CoNiAl2 (Cmmm)

The starting structure is that of NiAl (Pm-3m), with 1/2 of the Ni replaced by Co in one ordered arrangement.

Method
VASP relaxed the cell in PBEsol, with PBE PAW potentials (Al, Co, Ni), a 450 eV cutoff, Gaussian smearing of 0.1 eV. A copy was also relaxed with the machine-learned potential PET-OMat-S.

Computing times, on virtual CPUs of a shared server
Method | k-points | One run
PBEsol (VASP) | 7×7×12 | not given
rSCAN (GPAW) | 7×7×12 | 5.7 min on 8 CPUs
PET-OMat-S | n/a | under 1 s on 1 CPU
One run is the wall time to compute the 8-atom cell from scratch, at fixed geometry with those k-points, plus any analysis of its bands, orbitals and charges, which differs between methods.

The density of states is a broadened average over interpolated bands, and can be 20% or more from the value at the Fermi level itself. The properties listed below are for a state with no moment on Co or Ni.

Structure
The crystal is orthorhombic (Cmmm). Its primitive cell in POSCAR format:
CoNiAl2
1.0
3.8712 5.1066 0
-6.4081 -0.0007 0
0 0 2.8132
Al Co Ni
4 2 2
Direct
0 0.5 0.5
0.5 0 0.5
0.7548 0.7548 0.5
0.2452 0.2452 0.5
0.1257 0.8743 0
0.8743 0.1257 0
0.6245 0.3755 0
0.3755 0.6245 0

Properties
Property | PBEsol | PET-OMat-S
Formation energy (eV/atom) | −0.640 | −0.617
Volume per atom (Å³) | 11.51 | 11.84
Bulk modulus (GPa) | 183 | 163
Density of states at E_F (states/eV per atom) | 0.63 | n/a
Shear modulus (GPa) | 77 | 66
Debye temperature from elasticity (K) | 521 | 484
Highest phonon at Γ (cm⁻¹) | 387 | 371

It has no band gap in PBEsol, and the states at the Fermi level are mainly Co d and Ni d.

Experiment
A sample of this composition has been made, with a cell that fits Pm-3m (Muralikrishna et al., 2020).

Stability
At 0 K, PBEsol finds no imaginary vibration at the zone centre.